Relaxed structures from a DFT study of β-Ga2O3 (C2/m) with Al on 1.67% of the Ga sites (6.3×10²⁰ cm⁻³); periodic array of neutral dopants, site beside 6 O, at the undoped r2SCAN lattice

They can include metastable forms, forms that only their symmetry keeps from distorting, and reference structures, such as a clean host or a free molecule. Many lattices were held, and may come from another functional.

A doped cell (1 Al, 59 Ga and 90 O atoms), relaxed in r2SCAN on the undoped crystal's lattice:
150
Lattice="7.5168 7.5993 -5.6385 7.5168 -7.5993 -5.6385 -10.8679 0 -5.6456" pbc="T T T"
Ga 4.872 0.001 -15.26
O 1.603 0.001 -14.721
O 5.349 0.002 -13.485
Ga 2.078 -3.041 -12.946
Ga 2.078 0.001 -12.946
Ga 2.079 3.042 -12.945
O 3.076 -1.52 -12.658
O 9.201 0.001 -12.657
O 3.078 1.522 -12.657
Ga -1.147 -3.041 -12.329
Ga 4.986 -1.52 -12.328
Ga -1.147 0.002 -12.329
Ga 11.11 0 -12.323
Ga 4.989 1.522 -12.326
Ga -1.151 3.046 -12.337
O 0.743 -3.041 -11.636
O 6.872 -1.52 -11.633
O 0.743 0.001 -11.636
O 13 0.001 -11.637
O 6.871 1.528 -11.631
O 0.741 3.043 -11.64
O -1.318 -4.561 -10.931
O 4.815 -3.042 -10.926
O -1.317 -1.52 -10.928
O 10.941 -1.52 -10.923
O 4.815 0.003 -10.926
O -1.318 1.522 -10.931
O 10.941 1.522 -10.926
O 4.821 3.05 -10.922
O -1.314 4.559 -10.934
Ga 0.571 -4.56 -10.238
Ga 6.701 -3.045 -10.231
Ga 0.572 -1.52 -10.234
Ga 12.833 -1.52 -10.235
Ga 6.701 0.005 -10.231
Ga 0.571 1.521 -10.238
Ga 12.832 1.521 -10.233
Ga 6.7 3.06 -10.224
Ga 0.576 4.561 -10.239
O -3.643 -6.077 -9.905
O 2.482 -4.561 -9.906
O -3.648 -3.04 -9.903
O 8.61 -3.042 -9.9
O 2.483 -1.52 -9.905
O -3.648 0.001 -9.903
O 8.61 0.002 -9.9
O 2.482 1.521 -9.906
O -3.643 3.037 -9.905
O 8.606 3.04 -9.906
O 2.488 4.565 -9.907
O -3.645 6.079 -9.902
Ga 3.479 -6.081 -9.617
Ga -2.645 -4.557 -9.614
Ga 3.481 -3.04 -9.616
Ga -2.651 -1.52 -9.617
Ga 9.607 -1.52 -9.614
Ga 3.481 0.001 -9.616
Ga -2.645 1.517 -9.614
Ga 9.608 1.524 -9.615
Ga 3.479 3.042 -9.617
Ga -2.645 4.559 -9.622
Ga 3.5 6.079 -9.62
O 0.214 -6.081 -9.081
O -5.917 -4.56 -9.078
O 6.337 -4.57 -9.075
O 0.208 -3.041 -9.076
O -5.918 -1.52 -9.077
O 6.339 -1.52 -9.076
O 0.208 0.001 -9.076
O -5.917 1.52 -9.078
O 6.337 1.531 -9.075
O 0.214 3.042 -9.081
O -5.914 4.559 -9.083
O 6.371 4.625 -9.108
O 0.21 6.079 -9.081
O 10.071 4.566 -7.855
O 3.959 -6.08 -7.845
O -2.162 -4.553 -7.84
O 10.081 -4.562 -7.842
O 3.96 -3.042 -7.844
O -2.178 -1.52 -7.843
O 10.083 -1.52 -7.84
O 3.96 0.002 -7.844
O -2.162 1.513 -7.84
O 10.081 1.522 -7.842
O 3.959 3.04 -7.845
O -2.168 4.558 -7.847
O 3.955 6.079 -7.841
Ga 0.684 -6.078 -7.305
Ga 6.811 -4.562 -7.3
Ga 0.679 -3.034 -7.299
Ga -5.439 -1.52 -7.306
Ga 6.812 -1.52 -7.301
Ga 0.679 -0.006 -7.299
Ga -5.438 1.517 -7.306
Ga 6.811 1.522 -7.3
Ga 0.684 3.039 -7.305
Ga 6.808 4.57 -7.324
Ga 0.687 6.079 -7.307
O 7.804 -6.087 -7.026
O 1.679 -4.555 -7.019
O -4.438 -3.037 -7.012
O 7.81 -3.041 -7.015
O 1.692 -1.52 -7.031
O -4.438 -0.002 -7.012
O 7.81 0.002 -7.015
O 1.679 1.516 -7.019
O -4.438 3.038 -7.019
O 7.804 3.047 -7.026
O 1.684 4.558 -7.019
O 7.811 6.079 -7.001
Ga 3.59 -4.558 -6.685
Ga -2.527 -3.034 -6.678
Ga -8.666 -1.52 -6.695
Ga 3.595 -1.52 -6.688
Ga -2.527 -0.006 -6.678
Ga -8.668 1.514 -6.698
Ga 3.59 1.519 -6.685
Ga -2.528 3.038 -6.687
Ga 3.593 4.56 -6.685
O 5.478 -4.557 -5.99
O -0.639 -2.984 -5.971
O -6.776 -1.52 -6.001
O 5.479 -1.52 -5.99
O -0.639 -0.055 -5.971
O -6.776 1.516 -6.001
O 5.478 1.517 -5.99
O -0.646 3.031 -5.992
O 5.483 4.559 -5.998
O 3.415 -3.034 -5.284
O -2.653 -1.52 -5.259
O -8.831 0.001 -5.295
O 3.415 -0.005 -5.284
O -2.696 1.509 -5.283
O 3.424 3.038 -5.287
Ga 5.306 -3.039 -4.589
Al -0.813 -1.52 -4.62
Ga -6.941 -0.002 -4.601
Ga 5.306 0 -4.589
Ga -0.817 1.5 -4.585
Ga 5.315 3.039 -4.594
O 1.034 -1.52 -4.288
O -5.029 -0.006 -4.268
O 1.089 1.519 -4.268
Ga 2.064 -3.024 -3.989
Ga 2.064 -0.016 -3.989
Ga 2.091 3.036 -3.977
O -1.146 -0.066 -3.47
O 2.555 -0.006 -2.217
Ga -0.709 -0.01 -1.685

A doped cell (1 Al, 59 Ga and 90 O atoms), relaxed in r2SCAN on the undoped crystal's lattice:
150
Lattice="7.5168 7.5993 -5.6385 7.5168 -7.5993 -5.6385 -10.8679 0 -5.6456" pbc="T T T"
Ga 4.873 0 -15.26
O 1.596 -0.002 -14.726
O 5.345 0.001 -13.485
Ga 2.072 -3.039 -12.952
Ga 2.072 -0.001 -12.952
Ga 2.073 3.037 -12.953
O 3.072 -1.52 -12.663
O 9.196 0 -12.651
O 3.071 1.518 -12.664
Ga -1.143 -3.041 -12.328
Ga 4.981 -1.52 -12.327
Ga -1.143 0.001 -12.328
Ga 11.109 -0.012 -12.348
Ga 4.98 1.52 -12.328
Ga -1.14 3.043 -12.324
O 0.744 -3.041 -11.635
O 6.869 -1.52 -11.632
O 0.744 0.001 -11.635
O 12.994 -0.006 -11.644
O 6.868 1.522 -11.631
O 0.752 3.046 -11.631
O -1.312 -4.563 -10.926
O 4.811 -3.041 -10.929
O -1.315 -1.52 -10.925
O 10.939 -1.52 -10.941
O 4.811 0.001 -10.929
O -1.312 1.523 -10.926
O 10.94 1.519 -10.93
O 4.808 3.041 -10.927
O -1.308 4.56 -10.927
Ga 0.575 -4.561 -10.233
Ga 6.701 -3.039 -10.233
Ga 0.575 -1.52 -10.234
Ga 12.829 -1.52 -10.241
Ga 6.701 0 -10.233
Ga 0.575 1.522 -10.233
Ga 12.825 1.518 -10.239
Ga 6.699 3.039 -10.23
Ga 0.595 4.566 -10.234
O -3.648 -6.082 -9.91
O 2.484 -4.57 -9.906
O -3.646 -3.039 -9.905
O 8.612 -3.04 -9.898
O 2.484 -1.52 -9.904
O -3.646 -0.001 -9.905
O 8.612 0.001 -9.898
O 2.484 1.531 -9.906
O -3.648 3.042 -9.91
O 8.609 3.04 -9.9
O 2.519 4.623 -9.894
O -3.646 6.079 -9.91
Ga -2.65 -4.561 -9.618
Ga 3.479 -3.046 -9.618
Ga -2.647 -1.52 -9.611
Ga 9.613 -1.52 -9.619
Ga 3.479 0.006 -9.618
Ga -2.65 1.521 -9.618
Ga 9.613 1.521 -9.614
Ga 3.469 3.062 -9.622
Ga -2.644 4.56 -9.622
Al 3.476 6.079 -9.621
O 0.229 -6.088 -9.079
O -5.92 -4.561 -9.086
O 6.338 -4.559 -9.075
O 0.211 -3.041 -9.076
O -5.918 -1.52 -9.084
O 6.338 -1.52 -9.075
O 0.211 0.001 -9.076
O -5.92 1.521 -9.086
O 6.338 1.519 -9.075
O 0.229 3.048 -9.079
O -5.921 4.562 -9.088
O 6.339 4.556 -9.07
O 0.208 6.079 -9.078
O 3.912 6.079 -7.909
O 3.947 -6.081 -7.849
O -2.174 -4.557 -7.844
O 10.089 -4.562 -7.839
O 3.952 -3.041 -7.845
O -2.186 -1.52 -7.83
O 10.087 -1.52 -7.842
O 3.952 0.002 -7.845
O -2.174 1.517 -7.844
O 10.089 1.523 -7.839
O 3.947 3.041 -7.849
O -2.172 4.559 -7.847
O 10.088 4.561 -7.841
Ga 0.684 -6.079 -7.301
Ga 6.817 -4.56 -7.303
Ga 0.677 -3.038 -7.3
Ga -5.442 -1.52 -7.312
Ga 6.817 -1.52 -7.302
Ga 0.677 -0.002 -7.3
Ga -5.444 1.522 -7.314
Ga 6.817 1.52 -7.303
Ga 0.684 3.04 -7.301
Ga 6.823 4.559 -7.301
Ga 0.683 6.079 -7.305
O 7.818 -6.078 -7.013
O 1.678 -4.557 -7.015
O -4.448 -3.042 -7.021
O 7.815 -3.04 -7.014
O 1.679 -1.52 -7.016
O -4.448 0.002 -7.021
O 7.815 0 -7.014
O 1.678 1.517 -7.015
O -4.446 3.042 -7.025
O 7.818 3.038 -7.013
O 1.679 4.56 -7.013
O 7.819 6.079 -7.014
Ga 3.589 -4.562 -6.689
Ga -2.546 -3.039 -6.672
Ga -8.657 -1.52 -6.686
Ga 3.59 -1.52 -6.689
Ga -2.546 -0.001 -6.672
Ga -8.657 1.517 -6.686
Ga 3.589 1.523 -6.689
Ga -2.537 3.039 -6.689
Ga 3.592 4.571 -6.709
O 5.481 -4.561 -5.996
O -0.658 -3.033 -5.988
O -6.769 -1.52 -5.996
O 5.481 -1.52 -5.995
O -0.658 -0.007 -5.988
O -6.765 1.513 -5.992
O 5.481 1.521 -5.996
O -0.649 3.037 -5.993
O 5.477 4.566 -6.005
O 3.422 -3.039 -5.288
O -8.825 0 -5.289
O 3.422 -0.001 -5.288
O -2.709 1.518 -5.288
O 3.423 3.041 -5.292
O -2.748 -1.52 -5.234
Ga 5.311 -3.04 -4.597
Ga -0.831 -1.52 -4.587
Ga -6.922 -0.007 -4.596
Ga 5.311 0 -4.597
Ga -0.818 1.521 -4.592
Ga 5.308 3.041 -4.601
O 1.087 -1.52 -4.26
O -4.998 -0.063 -4.256
O 1.092 1.52 -4.261
Ga 2.09 -3.038 -3.975
Ga 2.09 -0.002 -3.975
Ga -4.048 1.497 -3.984
Ga 2.096 3.039 -3.976
O -1.178 0.004 -3.432
O 2.571 -0.001 -2.202
Ga -0.694 0.001 -1.663
